BaLaFeHfO6 (I-4)

This crystal was derived from BaLaFeNbO6 (I-4) by replacing Nb by Hf.

How was it computed?
Structure relaxed by r2SCAN in the program VASP. Also run on that structure: the hybrid HSE06 (VASP). Relaxed separately: PBEsol (VASP).

Computing times, on virtual CPUs of a shared Intel Xeon server
Method | k-points | One run
r2SCAN (VASP) | 8×8×8 | not given
PBEsol (VASP) | 8×8×8 | not given
HSE06 (VASP) | 4×4×4 | not given
HSE06+BSE (VASP) | 6×6×6 | not given
PBEsol+DMFT (w2dynamics) | 8×8×8 | 13 min on 8 CPUs
One run is the wall time to compute the 10-atom cell from scratch, at fixed geometry with those k-points, plus any analysis of its bands, orbitals and charges, which differs between methods. The time of a method with +BSE in its name includes its semilocal bands and screening, but not the run whose gap it borrows. DMFT's k-points and times are for primitive cells, which can have fewer atoms, and one run covers its bands and all the iterations of its loop.

Optical values are for the mean permittivity over polarisations, from direct transitions, broadened by 0.1 eV or more, and lack excitons, local fields and phonons. They have a k-mesh of their own (12×12×12), which can leave them a few per cent off. For HSE06 they come from the transitions of r2SCAN, all moved by the difference between the direct gaps, which can jump by a few tenths of an eV where that gap changes its k-point or its bands. The onset of absorption is not the band gap. In tests on known crystals, it was typically 23% too low in PBEsol and 8% too low in r2SCAN, but 9% too high with the hybrid HSE06. Where d or f shells are partly filled, semilocal DFT can put their empty levels several eV too low, or make an insulator a metal, and the spectrum is then far off. Bulk BaLaFeHfO6 was computed with parallel spins. At its relaxed geometry under PBEsol, one antiparallel start ends about 20 meV per magnetic atom lower, so the moment, gap and stability given are not the ground state's.

Where are the atoms?
{"space_group": "I-4 (No. 82)", "abc_angstrom": [5.685, 5.685, 8.2], "angles": [90, 90, 90], "sites": [["O", "4f", 0.5, 0, 0.0019], ["O", "8g", 0.3015, 0.2979, 0.2303], ["Fe", "2d", 0.5, 0, 0.25], ["Hf", "2c", 0, 0.5, 0.25], ["Ba", "2a", 0, 0, 0], ["La", "2b", 0, 0, 0.5]]}

What does the calculation predict?
Property | r2SCAN | HSE06 | PBEsol
Band gap (eV) | 1.43 | 3.30 | 0.32
Formation energy (eV/atom) | −3.213 | n/a | −2.924
Spin moment per atom (μB) | 0.50 | 0.50 | 0.50
Volume per atom (Å³) | 13.25 | n/a | 13.05
Onset of strong absorption (10 per μm), in eV | 2.81 | 4.60 | 2.18

In r2SCAN the valence edge is mainly O p and Fe d; the conduction edge is mainly Fe d. In GPAW, PBEsol gives a band gap of 0.41 eV (while in VASP it gives 0.32 eV). Dynamical mean-field theory (PBEsol+DMFT in w2dynamics; U = 7.2 eV and J = 0.82 eV on Fe d; a static U of 8 eV on O p; no 4f states) describes the paramagnet at 600 K. Such results depend on U and J, and a gap is typically 0.6 eV off. The paramagnet is an insulator, whose states are 42% Fe d just below the gap and 45% just above. It has a gap of about 3.7 eV and unscreened d moments of up to 4.7 μB.

What is known of its stability?
At 0 K, the machine-learned potential MACE-MPA-0 finds it unstable, with imaginary vibration at the zone centre (down to 99i cm⁻¹).